Computed properties of Mo2CrN3 (Cmc21)

The starting structure is that of MoN (P6_3/mmc), with 1/3 of the Mo replaced by Cr in one ordered arrangement.

We optimised the atoms and lattice with plane-wave PBEsol, keeping the symmetry. For comparison we relaxed it with the machine-learned potential PET-OMat-S and r2SCAN.

Computing times, on virtual CPUs of a shared Intel Xeon (Granite Rapids) server
Method | k-points | One run
PBEsol | 10×6×10 | 4.5 min on 1 CPU
r2SCAN | 10×6×10 | 2.4 min on 2 CPUs
PET-OMat-S | n/a | under 1 s on 1 CPU
One run is the wall time to compute the 12-atom cell from scratch, at fixed geometry with those k-points, plus any analysis of its bands, orbitals and charges, which differs between methods.

A machine-learned potential finds that this structure, once disturbed, distorts and gains at least 6 meV per atom. The properties listed below are for a state with no moment on Cr. The density of states is a broadened average over interpolated bands, and can be 20% or more from the value at the Fermi level itself.

The crystal is orthorhombic (Cmc21). Its primitive cell in extended XYZ format, in Å:
12
Lattice="-2.7846 0 0 0 0 -5.4617 -1.3923 -7.259 0" pbc="T T T"
N -2.785 -6.407 -4.026
N -1.392 -5.606 -1.475
N -1.392 -4.038 -4.067
N -2.785 -3.221 -1.336
N -2.785 -1.653 -4.205
N -1.392 -0.852 -1.295
Cr -2.785 -4.777 -2.722
Cr -1.392 -2.482 -5.452
Mo -2.785 -0.042 -2.735
Mo -1.392 -7.216 -0.005
Mo -2.785 -4.831 -5.458
Mo -1.392 -2.428 -2.727

At 0 K, PET-OMat-S finds it unstable, with imaginary vibration in a supercell of 48 atoms (down to 108i cm⁻¹).

Formation energy (eV/atom): PBEsol gives −0.595, PET-OMat-S gives −0.500
Volume per atom (Å³): PBEsol gives 9.20, PET-OMat-S gives 9.54, r2SCAN gives 9.39
Bulk modulus (GPa): PET-OMat-S gives 291
Density of states within 0.4 eV of E_F (states/eV per atom): PBEsol gives 0.62, r2SCAN gives 0.62

It has no band gap in PBEsol, and the states at the Fermi level are mainly Cr d and Mo d.